Relaxed structures: La2Zn17

In La2Zn17, every La atom was replaced by Gd or Lu. Each began in the structure of La2Zn17, and the atoms and the lattice relaxed within its symmetry.

Gd2Zn17 (R-3m), spin-polarized, relaxed in PBE (VASP):
{"group": "R-3m", "cell": {"a": 9.012, "c": 13.188}, "sites": [["Gd", "6c", 0, 0, 0.3355], ["Zn", "6c", 0, 0, 0.0996], ["Zn", "9d", 0, 0.5, 0.5], ["Zn", "18f", 0, 0.2959, 0], ["Zn", "18h", 0.0087, 0.5044, 0.1526]]}

Lu2Zn17 (R-3m), relaxed in PBE (VASP):
{"group": "R-3m", "cell": {"a": 8.932, "c": 13.115}, "sites": [["Lu", "6c", 0, 0, 0.3344], ["Zn", "6c", 0, 0, 0.1004], ["Zn", "9d", 0, 0.5, 0.5], ["Zn", "18f", 0, 0.2993, 0], ["Zn", "18h", 0.0102, 0.5051, 0.1517]]}
